Relaxed structures: HfMo23Ge8

A second Hf atom was put on Mo sites at different distances from the first, in Hf-doped Mo3Ge. All runs used one cell of 32 atoms, in which the atoms and the lattice relaxed.

HfMo23Ge8 (I-4m2), relaxed in r2SCAN:
{"group": "I-4m2", "cell": {"a": 9.896, "c": 9.906}, "sites": [["Ge", "8i", 0, 0.2502, 0.3752], ["Ge", "8i", 0, 0.2513, 0.8738], ["Hf", "2a", 0, 0, 0], ["Mo", "2b", 0, 0, 0.5], ["Mo", "2c", 0, 0.5, 0.25], ["Mo", "2d", 0, 0.5, 0.75], ["Mo", "4e", 0, 0, 0.2544], ["Mo", "4f", 0, 0.5, 0.0007], ["Mo", "16j", 0.1252, 0.2499, 0.6244], ["Mo", "16j", 0.1253, 0.2512, 0.1259]]}

HfMo23Ge8 (I-4m2), relaxed in PBEsol:
{"group": "I-4m2", "cell": {"a": 9.842, "c": 9.851}, "sites": [["Ge", "8i", 0, 0.2501, 0.3751], ["Ge", "8i", 0, 0.2514, 0.8738], ["Hf", "2a", 0, 0, 0], ["Mo", "2b", 0, 0, 0.5], ["Mo", "2c", 0, 0.5, 0.25], ["Mo", "2d", 0, 0.5, 0.75], ["Mo", "4e", 0, 0, 0.254], ["Mo", "4f", 0, 0.5, 0.0007], ["Mo", "16j", 0.1252, 0.2499, 0.6244], ["Mo", "16j", 0.1253, 0.2513, 0.1258]]}

HfMo11Ge4 (Immm), close pair, relaxed in r2SCAN:
{"group": "Immm", "cell": {"a": 9.921, "b": 9.923, "c": 9.951}, "sites": [["Ge", "4g", 0, 0.2492, 0], ["Ge", "4h", 0, 0.2474, 0.5], ["Ge", "8m", 0.2482, 0, 0.2512], ["Hf", "4j", 0, 0.5, 0.3703], ["Mo", "4i", 0, 0, 0.124], ["Mo", "4i", 0, 0, 0.3743], ["Mo", "4j", 0, 0.5, 0.1203], ["Mo", "8n", 0.2484, 0.126, 0], ["Mo", "8n", 0.2493, 0.3746, 0], ["Mo", "16o", 0.1255, 0.2492, 0.2488]]}

HfMo11Ge4 (Immm), close pair, relaxed in PBEsol:
{"group": "Immm", "cell": {"a": 9.867, "b": 9.868, "c": 9.892}, "sites": [["Ge", "4g", 0, 0.2495, 0], ["Ge", "4h", 0, 0.2473, 0.5], ["Ge", "8m", 0.2483, 0, 0.2511], ["Hf", "4j", 0, 0.5, 0.3707], ["Mo", "4i", 0, 0, 0.1241], ["Mo", "4i", 0, 0, 0.3743], ["Mo", "4j", 0, 0.5, 0.1206], ["Mo", "8n", 0.2482, 0.1257, 0], ["Mo", "8n", 0.2493, 0.3747, 0], ["Mo", "16o", 0.1254, 0.2491, 0.2488]]}

HfMo11Ge4 (C2), middle pair, relaxed in r2SCAN:
{"group": "C2", "cell": {"a": 9.925, "b": 14.051, "c": 8.6, "beta": 125.2}, "sites": [["Ge", "4c", 0.0001, 0.9997, 0.2522], ["Ge", "4c", 0.002, 0.4993, 0.2507], ["Ge", "4c", 0.2492, 0.7515, 0.7489], ["Ge", "4c", 0.2495, 0.7498, 0.2496], ["Hf", "4c", 0.1906, 0.0628, 0.1271], ["Mo", "2a", 0, 0.3751, 0], ["Mo", "2a", 0, 0.8734, 0], ["Mo", "2b", 0, 0.1258, 0.5], ["Mo", "2b", 0, 0.6252, 0.5], ["Mo", "4c", 0.0611, 0.1903, 0.8708], ["Mo", "4c", 0.062, 0.6879, 0.8756], ["Mo", "4c", 0.0624, 0.812, 0.3741], ["Mo", "4c", 0.0626, 0.3121, 0.3759], ["Mo", "4c", 0.1855, 0.4349, 0.6206], ["Mo", "4c", 0.1862, 0.563, 0.1253], ["Mo", "4c", 0.1876, 0.9374, 0.6253], ["Mo", "4c", 0.2488, 0.6256, 0.4971], ["Mo", "4c", 0.2495, 0.3739, 0.9996]]}

HfMo11Ge4 (C2), middle pair, relaxed in PBEsol:
{"group": "C2", "cell": {"a": 9.871, "b": 13.971, "c": 8.552, "beta": 125.22}, "sites": [["Ge", "4c", 0, 0.9996, 0.7524], ["Ge", "4c", 0.002, 0.4993, 0.7508], ["Ge", "4c", 0.2495, 0.7514, 0.2491], ["Ge", "4c", 0.2497, 0.7499, 0.7497], ["Hf", "4c", 0.1903, 0.0628, 0.627], ["Mo", "2a", 0, 0.1257, 0], ["Mo", "2a", 0, 0.6254, 0], ["Mo", "2b", 0, 0.3751, 0.5], ["Mo", "2b", 0, 0.8732, 0.5], ["Mo", "4c", 0.0616, 0.1901, 0.3713], ["Mo", "4c", 0.062, 0.6879, 0.3757], ["Mo", "4c", 0.0624, 0.812, 0.8742], ["Mo", "4c", 0.0625, 0.3122, 0.8758], ["Mo", "4c", 0.1857, 0.4352, 0.121], ["Mo", "4c", 0.1862, 0.563, 0.6253], ["Mo", "4c", 0.1876, 0.9374, 0.1253], ["Mo", "4c", 0.2488, 0.6256, 0.997], ["Mo", "4c", 0.2496, 0.3739, 0.4998]]}

HfMo11Ge4 (Cc), far pair, relaxed in r2SCAN:
{"group": "Cc", "cell": {"a": 9.929, "b": 14.051, "c": 8.6, "beta": 125.24}, "sites": [["Ge", "4a", 0.0021, 0.4995, 0.5016], ["Ge", "4a", 0.25, 0.251, 0.5001], ["Ge", "4a", 0.2502, 0.2504, 0.9999], ["Ge", "4a", 0.4973, 0.4997, 0.4983], ["Hf", "4a", 0.1875, 0.0626, 0.3753], ["Mo", "4a", 0.0008, 0.3749, 0.2513], ["Mo", "4a", 0.0606, 0.1901, 0.1211], ["Mo", "4a", 0.0624, 0.3122, 0.6252], ["Mo", "4a", 0.187, 0.4369, 0.8748], ["Mo", "4a", 0.2496, 0.3747, 0.249], ["Mo", "4a", 0.251, 0.1266, 0.752], ["Mo", "4a", 0.3107, 0.4372, 0.6238], ["Mo", "4a", 0.3156, 0.0653, 0.1285], ["Mo", "4a", 0.4365, 0.3115, 0.8754], ["Mo", "4a", 0.4388, 0.188, 0.3742], ["Mo", "4a", 0.4999, 0.3736, 0.2498]]}

HfMo11Ge4 (Cc), far pair, relaxed in PBEsol:
{"group": "Cc", "cell": {"a": 9.873, "b": 13.971, "c": 8.552, "beta": 125.25}, "sites": [["Ge", "4a", 0.002, 0.4995, 0.5014], ["Ge", "4a", 0.2501, 0.2511, 0.5001], ["Ge", "4a", 0.2502, 0.2503, 0], ["Ge", "4a", 0.4973, 0.4997, 0.4983], ["Hf", "4a", 0.1876, 0.0626, 0.3753], ["Mo", "4a", 0.0008, 0.3749, 0.2514], ["Mo", "4a", 0.0607, 0.1899, 0.1214], ["Mo", "4a", 0.0624, 0.3122, 0.6252], ["Mo", "4a", 0.1871, 0.437, 0.8748], ["Mo", "4a", 0.2496, 0.3747, 0.249], ["Mo", "4a", 0.251, 0.1266, 0.7518], ["Mo", "4a", 0.3107, 0.4372, 0.6239], ["Mo", "4a", 0.3155, 0.065, 0.1282], ["Mo", "4a", 0.4365, 0.3116, 0.8753], ["Mo", "4a", 0.4388, 0.188, 0.3743], ["Mo", "4a", 0.4998, 0.3736, 0.2497]]}
